Relaxed structures: TiVGe2

In TiVGe2, every V atom was replaced by Nb or W. Each began in the structure of TiVGe2, and the atoms and the lattice relaxed within its symmetry.

TiNbGe2 (Pmm2), held on the lattice of TiVGe2, relaxed in PBE (VASP):
{"group": "Pmm2", "cell": {"a": 2.941, "b": 4.132, "c": 5.069}, "sites": [["Ge", "1b", 0, 0.5, 0.6414], ["Ge", "1d", 0.5, 0.5, 0.1261], ["Nb", "1c", 0.5, 0, 0.4658], ["Ti", "1a", 0, 0, 0.9697]]}
